Crystal record: Ga5BN3P3 (Cm)

The starting structure is that of GaP (P6_3mc), with 1/2 of the P replaced by N and 1/6 of the Ga replaced by B in one ordered arrangement.

Method
The geometry is from PBEsol (VASP, 520 eV cutoff) under symmetry constraints. Values from the machine-learned potential MACE-MPA-0 follow a separate relaxation.

Computing times, on virtual CPUs of a shared server
Method | k-points | One run
PBEsol (VASP) | 9×9×4 | 3.1 min on 4 CPUs
r2SCAN+SOC (VASP) | 9×9×4 | 38 min on 16 CPUs
MACE-MPA-0 | n/a | under 1 s on 1 CPU
One run is the wall time to compute the 12-atom cell from scratch, at fixed geometry with those k-points, plus any analysis of its bands, orbitals and charges, which differs between methods.

A machine-learned potential finds that this structure, once disturbed, distorts and gains at least 108 meV per atom. The density of states is a broadened average over interpolated bands, and can be 20% or more from the value at the Fermi level itself. The formation energy's elemental references include orthorhombic P.

Properties
Property | Method and value
Formation energy (eV/atom) | PBEsol gives −0.156, MACE-MPA-0 gives −0.152
Volume per atom (Å³) | PBEsol gives 14.24, MACE-MPA-0 gives 14.49
Density of states within 0.4 eV of E_F (states/eV per atom) | PBEsol gives 0.06

It has no band gap in PBEsol.

Stability
At 0 K, MACE-MPA-0 finds it unstable, with imaginary vibration at the zone centre (down to 377i cm⁻¹).

Structure
data_Ga5BN3P3
_symmetry_space_group_name_H-M 'Cm'
_symmetry_Int_Tables_number 8
_cell_length_a 12.605
_cell_length_b 3.417
_cell_length_c 8.27
_cell_angle_alpha 90
_cell_angle_beta 106.39
_cell_angle_gamma 90
loop_
_atom_site_label
_atom_site_fract_x
_atom_site_fract_y
_atom_site_fract_z
B1 0.4645 0 0.8898
N1 0.9449 0 0.7714
N2 0.5777 0 0.0219
N3 0.6483 0 0.6898
P1 0.2537 0 0.4117
P2 0.3326 0 0.9888
P3 0.9961 0 0.3535
Ga1 0.3829 0 0.2759
Ga2 0.0614 0 0.6436
Ga3 0.0969 0 0.1668
Ga4 0.7082 0 0.9274
Ga5 0.7847 0 0.6073